Relaxed structures: Nb2W2S7Se

In Nb2W2S7Se, one S atom in 28 (site 6 of 7) was replaced by Te or I. All runs used one cell of 48 atoms, in which the atoms and the lattice relaxed.

Nb2W2S7Se (P1), relaxed in r2SCAN+D3(BJ):
48
Lattice="-1.1828 -6.5415 5.5488 1.1812 -6.5415 -5.5492 11.457 1.6369 5.3271" pbc="T T T"
S 2.296 -6.541 -3.345
S 5.34 -6.541 -2.697
W 3.434 -6.541 -1.225
W 3.434 -3.27 -1.224
S 1.75 -8.176 -0.629
S 1.751 -4.905 -0.629
S 1.751 -1.635 -0.629
S 7.885 -6.54 -0.302
S 7.885 -3.27 -0.302
S 4.728 -8.177 0.006
S 4.728 -4.906 0.006
Nb 9.174 -8.176 0.961
Nb 9.175 -4.905 0.961
Nb 2.833 -11.447 1.6
Nb 2.833 -8.176 1.6
Nb 2.833 -4.906 1.6
Nb 2.834 -1.635 1.6
S 1.114 -9.812 2.204
S 1.114 -6.541 2.204
S 1.115 -3.27 2.204
S 7.28 -8.176 2.54
S 7.28 -4.905 2.541
S 7.28 -1.634 2.541
S 4.158 -9.812 2.852
S 4.158 -6.541 2.852
S 4.158 -3.27 2.852
S 10.267 -8.176 3.169
S 10.268 -4.905 3.169
S 10.268 -1.635 3.169
W 8.585 -9.811 3.754
W 8.585 -6.54 3.755
W 8.585 -3.27 3.755
W 8.586 0.001 3.755
W 2.252 -6.541 4.324
W 2.252 -3.27 4.325
S 0.569 -4.905 4.92
S 6.703 -6.54 5.247
S 6.703 -3.27 5.247
S 3.546 -8.177 5.555
S 3.546 -4.906 5.555
Se 9.885 -9.811 5.932
Se 9.885 -6.541 5.932
Se 9.886 -3.27 5.932
Se 9.886 0.001 5.932
Nb 7.992 -8.176 6.51
Nb 7.993 -4.905 6.51
S 6.098 -4.905 8.09
S 9.086 -4.905 8.718

Nb2W2S7Se (P1), relaxed in rVV10:
48
Lattice="-1.2002 -6.6301 5.6231 1.1969 -6.63 -5.6237 11.5404 1.6606 5.3821" pbc="T T T"
S 2.309 -6.629 -3.395
S 5.395 -6.629 -2.739
W 3.461 -6.629 -1.242
W 3.462 -3.314 -1.242
S 1.75 -8.286 -0.641
S 1.751 -4.971 -0.641
S 1.752 -1.656 -0.641
S 7.936 -6.627 -0.318
S 7.937 -3.312 -0.318
S 4.778 -8.287 0.005
S 4.779 -4.972 0.005
Nb 9.241 -8.285 0.964
Nb 9.242 -4.97 0.964
Nb 2.852 -11.602 1.613
Nb 2.853 -8.287 1.614
Nb 2.854 -4.972 1.614
Nb 2.855 -1.657 1.614
S 1.11 -9.944 2.228
S 1.111 -6.629 2.228
S 1.112 -3.314 2.228
S 7.317 -8.285 2.559
S 7.317 -4.97 2.559
S 7.318 -1.655 2.559
S 4.195 -9.945 2.885
S 4.196 -6.629 2.885
S 4.197 -3.314 2.885
S 10.355 -8.286 3.198
S 10.356 -4.971 3.198
S 10.357 -1.656 3.198
W 8.644 -9.943 3.788
W 8.645 -6.628 3.788
W 8.646 -3.313 3.789
W 8.647 0.002 3.789
W 2.263 -6.629 4.381
W 2.263 -3.314 4.381
S 0.552 -4.971 4.982
S 6.737 -6.627 5.305
S 6.738 -3.312 5.305
S 3.579 -8.287 5.628
S 3.58 -4.972 5.628
Se 9.971 -9.943 6.003
Se 9.972 -6.628 6.003
Se 9.973 -3.313 6.003
Se 9.974 0.002 6.003
Nb 8.042 -8.285 6.587
Nb 8.043 -4.97 6.588
S 6.119 -4.97 8.182
S 9.157 -4.971 8.821

Te substituting for S (site 6 of 7) in Nb2W2S7Se (P1), 1 in 28, relaxed in r2SCAN+D3(BJ):
48
Lattice="-1.2141 -6.563 5.5603 1.2121 -6.5626 -5.5603 11.5678 1.6424 5.2986" pbc="T T T"
S 2.402 -6.579 -3.425
S 5.443 -6.562 -2.74
W 3.521 -6.623 -1.297
W 3.522 -3.221 -1.297
Te 1.461 -4.921 -0.75
S 1.836 -8.233 -0.666
S 1.837 -1.61 -0.666
S 7.963 -6.558 -0.312
S 7.967 -3.28 -0.312
S 4.708 -4.922 -0.05
S 4.82 -8.205 -0.013
Se 11.142 -6.562 0.387
Nb 9.241 -8.196 0.963
Nb 9.246 -4.92 0.958
Nb 2.908 -11.485 1.562
Nb 2.916 -8.204 1.57
Nb 2.892 -4.922 1.632
Nb 2.918 -1.64 1.57
S 1.188 -9.827 2.135
S 1.183 -6.569 2.195
S 1.183 -3.274 2.195
S 7.342 -8.205 2.54
S 7.341 -4.921 2.535
S 7.343 -1.638 2.537
S 4.229 -9.845 2.821
S 4.232 -6.568 2.84
S 4.232 -3.276 2.84
S 10.324 -8.202 3.18
S 10.312 -4.925 3.175
S 10.312 -1.635 3.175
W 8.642 -9.843 3.762
W 8.638 -6.564 3.759
W 8.638 -3.28 3.759
W 8.638 0.005 3.76
W 2.32 -6.562 4.312
W 2.32 -3.282 4.312
S 0.63 -4.922 4.892
S 6.753 -6.563 5.249
S 6.753 -3.28 5.252
S 3.607 -8.202 5.547
S 3.606 -4.922 5.549
Se 9.931 -9.843 5.949
Se 9.929 -6.561 5.947
Se 9.91 -3.28 5.958
Nb 8.033 -8.203 6.518
Nb 8.029 -4.926 6.524
S 6.13 -4.918 8.1
S 9.112 -4.921 8.74

Te substituting for S (site 6 of 7) in Nb2W2S7Se (P1), 1 in 28, relaxed in rVV10:
48
Lattice="-1.24 -6.651 5.6319 1.237 -6.6509 -5.6324 11.6588 1.6656 5.3342" pbc="T T T"
S 2.429 -6.669 -3.481
S 5.508 -6.651 -2.782
W 3.558 -6.712 -1.315
W 3.559 -3.263 -1.315
Te 1.457 -4.987 -0.776
S 1.843 -8.345 -0.686
S 1.844 -1.63 -0.685
S 8.024 -6.645 -0.342
S 8.028 -3.324 -0.344
S 4.765 -4.988 -0.055
S 4.877 -8.317 -0.017
Se 11.257 -6.649 0.375
Nb 9.322 -4.985 0.948
Nb 9.316 -8.304 0.955
Nb 2.932 -11.639 1.571
Nb 2.941 -8.31 1.576
Nb 2.92 -4.987 1.639
Nb 2.943 -1.666 1.577
S 1.19 -9.956 2.151
S 1.182 -6.656 2.209
S 1.182 -3.319 2.209
S 7.386 -8.314 2.543
S 7.384 -4.987 2.537
S 7.387 -1.658 2.539
S 4.269 -9.976 2.85
S 4.274 -6.655 2.869
S 4.274 -3.321 2.869
S 10.418 -8.312 3.198
S 10.403 -4.992 3.192
S 10.403 -1.655 3.193
W 8.707 -9.974 3.782
W 8.702 -6.653 3.78
W 8.701 -3.324 3.779
W 8.702 0.007 3.781
W 2.33 -6.649 4.36
W 2.331 -3.326 4.36
S 0.612 -4.987 4.945
S 6.789 -6.651 5.29
S 6.789 -3.323 5.294
S 3.639 -8.31 5.616
S 3.635 -4.988 5.617
Se 10.022 -9.975 6.008
Se 10.019 -6.649 6.006
Se 9.996 -3.323 6.018
Nb 8.084 -8.314 6.58
Nb 8.079 -4.993 6.587
S 6.148 -4.983 8.175
S 9.18 -4.987 8.83

I substituting for S (site 6 of 7) in Nb2W2S7Se (P1), 1 in 28, relaxed in r2SCAN+D3(BJ):
48
Lattice="-1.2171 -6.5623 5.5569 1.2161 -6.562 -5.5568 11.5966 1.6415 5.2944" pbc="T T T"
S 2.431 -6.592 -3.427
S 5.453 -6.576 -2.723
W 3.534 -6.639 -1.287
W 3.534 -3.204 -1.287
I 1.432 -4.921 -0.767
S 1.849 -8.25 -0.669
S 1.85 -1.593 -0.669
S 7.981 -6.558 -0.313
S 7.985 -3.28 -0.313
S 4.708 -4.921 -0.052
S 4.844 -8.207 -0.019
Se 11.16 -6.561 0.388
Nb 9.257 -8.194 0.965
Nb 9.264 -4.92 0.954
Nb 2.926 -11.484 1.577
Nb 2.937 -8.181 1.555
Nb 2.906 -4.922 1.619
Nb 2.938 -1.662 1.555
S 1.214 -9.813 2.13
S 1.194 -6.566 2.195
S 1.195 -3.277 2.194
S 7.358 -8.205 2.537
S 7.36 -4.922 2.532
S 7.362 -1.638 2.533
S 4.236 -9.829 2.834
S 4.249 -6.551 2.837
S 4.249 -3.293 2.837
S 10.341 -8.202 3.178
S 10.327 -4.93 3.171
S 10.328 -1.631 3.172
W 8.658 -9.843 3.759
W 8.653 -6.567 3.756
W 8.654 -3.28 3.755
W 8.652 0.007 3.757
W 2.335 -6.557 4.309
W 2.335 -3.287 4.308
S 0.648 -4.922 4.895
S 6.768 -6.564 5.244
S 6.772 -3.28 5.247
S 3.627 -8.198 5.538
S 3.618 -4.922 5.55
Se 9.948 -9.843 5.946
Se 9.945 -6.561 5.945
Se 9.921 -3.28 5.96
Nb 8.048 -8.203 6.512
Nb 8.042 -4.928 6.522
S 6.141 -4.917 8.094
S 9.125 -4.921 8.736

I substituting for S (site 6 of 7) in Nb2W2S7Se (P1), 1 in 28, relaxed in rVV10:
48
Lattice="-1.2417 -6.6504 5.6294 1.2401 -6.6503 -5.6295 11.683 1.6641 5.3318" pbc="T T T"
S 2.451 -6.68 -3.485
S 5.519 -6.663 -2.767
W 3.571 -6.731 -1.315
W 3.571 -3.244 -1.315
I 1.43 -4.987 -0.789
S 1.854 -8.359 -0.687
S 1.855 -1.616 -0.687
S 8.039 -6.646 -0.343
S 8.044 -3.324 -0.344
S 4.756 -4.987 -0.057
S 4.898 -8.317 -0.021
Se 11.273 -6.649 0.376
Nb 9.338 -4.985 0.944
Nb 9.331 -8.302 0.957
Nb 2.948 -11.638 1.586
Nb 2.959 -8.293 1.565
Nb 2.928 -4.987 1.637
Nb 2.96 -1.682 1.565
S 1.209 -9.945 2.145
S 1.19 -6.655 2.212
S 1.19 -3.319 2.212
S 7.4 -8.316 2.541
S 7.401 -4.988 2.535
S 7.404 -1.659 2.536
S 4.277 -9.962 2.862
S 4.287 -6.64 2.868
S 4.288 -3.335 2.868
S 10.433 -8.312 3.198
S 10.417 -4.996 3.189
S 10.417 -1.651 3.19
W 8.722 -9.975 3.781
W 8.715 -6.656 3.779
W 8.715 -3.324 3.777
W 8.715 0.008 3.78
W 2.343 -6.645 4.36
W 2.343 -3.33 4.36
S 0.627 -4.987 4.95
S 6.803 -6.652 5.287
S 6.806 -3.324 5.291
S 3.657 -8.308 5.608
S 3.647 -4.988 5.619
Se 10.038 -9.975 6.006
Se 10.034 -6.65 6.005
Se 10.006 -3.324 6.022
Nb 8.099 -8.314 6.574
Nb 8.091 -4.995 6.587
S 6.159 -4.982 8.17
S 9.193 -4.987 8.828
